Relaxed structures: Ge2TeSe6

Biaxial strain was applied to Ge2TeSe6 in the (010) plane. Positive strain is tensile. Indices refer to the conventional cell of the ordered crystal (C2/m). On the hexagonal axes of the simpler crystal in which Ge and Te aren't told apart, (010) is of the type {11-20}. The atoms and the rest of the lattice relaxed, so that the only stress is the imposed one.

Ge2TeSe6 (C2/m), -0.8% biaxial strain in the (010) plane, relaxed in r2SCAN+rVV10 (VASP):
{"group": "C2/m", "cell": {"a": 16.089, "b": 3.719, "c": 7.556, "beta": 104.39}, "sites": [["Ge", "4i", 0.1695, 0.5, 0.3418], ["Se", "4i", 0.0034, 0.5, 0.2728], ["Se", "4i", 0.1678, 0, 0.5778], ["Se", "4i", 0.1775, 0, 0.1072], ["Te", "2a", 0, 0, 0]]}

Ge2TeSe6 (C2/m), -0.8% biaxial strain in the (010) plane, relaxed in rev-vdW-DF2 (Quantum ESPRESSO):
{"group": "C2/m", "cell": {"a": 16.048, "b": 3.739, "c": 7.444, "beta": 103.01}, "sites": [["Ge", "4i", 0.1693, 0.5, 0.3443], ["Se", "4i", 0.0001, 0.5, 0.7221], ["Se", "4i", 0.1664, 0, 0.5865], ["Se", "4i", 0.1784, 0, 0.1019], ["Te", "2a", 0, 0, 0]]}

Ge2TeSe6 (C2/m), +0.8% biaxial strain in the (010) plane, relaxed in r2SCAN+rVV10 (VASP):
{"group": "C2/m", "cell": {"a": 16.349, "b": 3.692, "c": 7.678, "beta": 104.39}, "sites": [["Ge", "4i", 0.1698, 0.5, 0.342], ["Se", "4i", 0.0057, 0.5, 0.2727], ["Se", "4i", 0.1691, 0, 0.5765], ["Se", "4i", 0.1762, 0, 0.1094], ["Te", "2a", 0, 0, 0]]}

Ge2TeSe6 (C2/m), +0.8% biaxial strain in the (010) plane, relaxed in rev-vdW-DF2 (Quantum ESPRESSO):
{"group": "C2/m", "cell": {"a": 16.307, "b": 3.711, "c": 7.564, "beta": 103.01}, "sites": [["Ge", "4i", 0.1695, 0.5, 0.3438], ["Se", "4i", 0.0023, 0.5, 0.2774], ["Se", "4i", 0.1677, 0, 0.5845], ["Se", "4i", 0.1769, 0, 0.1035], ["Te", "2a", 0, 0, 0]]}

Ge2TeSe6 (C2/m), +1.6% biaxial strain in the (010) plane, relaxed in r2SCAN+rVV10 (VASP):
{"group": "C2/m", "cell": {"a": 16.478, "b": 3.68, "c": 7.739, "beta": 104.39}, "sites": [["Ge", "4i", 0.1698, 0.5, 0.3423], ["Se", "4i", 0.0067, 0.5, 0.2723], ["Se", "4i", 0.1698, 0, 0.5759], ["Se", "4i", 0.1755, 0, 0.1108], ["Te", "2a", 0, 0, 0]]}

Ge2TeSe6 (C2/m), +1.6% biaxial strain in the (010) plane, relaxed in rev-vdW-DF2 (Quantum ESPRESSO):
{"group": "C2/m", "cell": {"a": 16.436, "b": 3.7, "c": 7.624, "beta": 103.01}, "sites": [["Ge", "4i", 0.1698, 0.5, 0.3442], ["Se", "4i", 0.0035, 0.5, 0.2771], ["Se", "4i", 0.1684, 0, 0.5838], ["Se", "4i", 0.1762, 0, 0.1049], ["Te", "2a", 0, 0, 0]]}

Ge2TeSe6 (C2/m), +1.6% biaxial strain in the (010) plane, other dimensions held, relaxed in r2SCAN+rVV10 (VASP):
{"group": "C2/m", "cell": {"a": 16.478, "b": 3.704, "c": 7.739, "beta": 104.39}, "sites": [["Ge", "4i", 0.1699, 0.5, 0.3422], ["Se", "4i", 0.007, 0.5, 0.2718], ["Se", "4i", 0.1698, 0, 0.5754], ["Se", "4i", 0.1757, 0, 0.1111], ["Te", "2a", 0, 0, 0]]}

Ge2TeSe6 (C2/m), +1.6% biaxial strain in the (010) plane, other dimensions held, relaxed in rev-vdW-DF2 (Quantum ESPRESSO):
{"group": "C2/m", "cell": {"a": 16.436, "b": 3.724, "c": 7.624, "beta": 103.01}, "sites": [["Ge", "4i", 0.1698, 0.5, 0.3441], ["Se", "4i", 0.0038, 0.5, 0.2765], ["Se", "4i", 0.1684, 0, 0.5834], ["Se", "4i", 0.1764, 0, 0.1054], ["Te", "2a", 0, 0, 0]]}
